Relaxed structures: Hf2Ti2CN3

The amount of P in Hf2Ti2CN3 was varied, by putting it in place of one N atom (next to 3 Hf and 3 Ti) in cells of 32 and 16 atoms. In each cell the atoms and the lattice relaxed.

P substituting for N (next to 3 Hf and 3 Ti) in Hf2Ti2CN3 (R-3m), 8.33% P, relaxed in PBEsol (VASP):
{"group": "R3m", "cell": {"a": 6.286, "c": 30.552}, "sites": [["C", "3a", 0, 0, 0.5033], ["C", "9b", 0.168, 0.3361, 0.8341], ["Hf", "3a", 0, 0, 0.3771], ["Hf", "3a", 0, 0, 0.6221], ["Hf", "9b", 0.0005, 0.5003, 0.622], ["Hf", "9b", 0.174, 0.3479, 0.7076], ["N", "3a", 0, 0, 0.2479], ["N", "3a", 0, 0, 0.9967], ["N", "9b", 0.0014, 0.5007, 0.9987], ["N", "9b", 0.1668, 0.3335, 0.5811], ["N", "9b", 0.168, 0.336, 0.0852], ["P", "3a", 0, 0, 0.7565], ["Ti", "3a", 0, 0, 0.1285], ["Ti", "3a", 0, 0, 0.872], ["Ti", "9b", 0.0022, 0.5011, 0.8728], ["Ti", "9b", 0.0241, 0.512, 0.1305]]}

P substituting for N (next to 3 Hf and 3 Ti) in Hf2Ti2CN3 (R-3m), 16.7% P, relaxed in PBEsol (VASP):
16
Lattice="1.5705 2.7203 0 -1.5705 2.7203 0 -1.5705 -0.9068 20.9578" pbc="T T T"
Hf 0 1.814 0.92
P 0 3.627 2.765
Ti -1.571 2.72 4.465
C 0 1.814 5.564
Ti 0 3.627 6.769
N -1.571 2.72 8.022
Hf 0 1.814 9.259
N -1.571 0.907 10.592
Hf -1.571 2.72 11.91
N 0 1.814 13.157
Ti -1.571 0.907 14.434
C -1.571 2.72 15.598
Ti 0 1.814 16.752
N -1.571 0.907 18.035
Hf -1.571 2.72 19.306
N 0 1.814 20.592
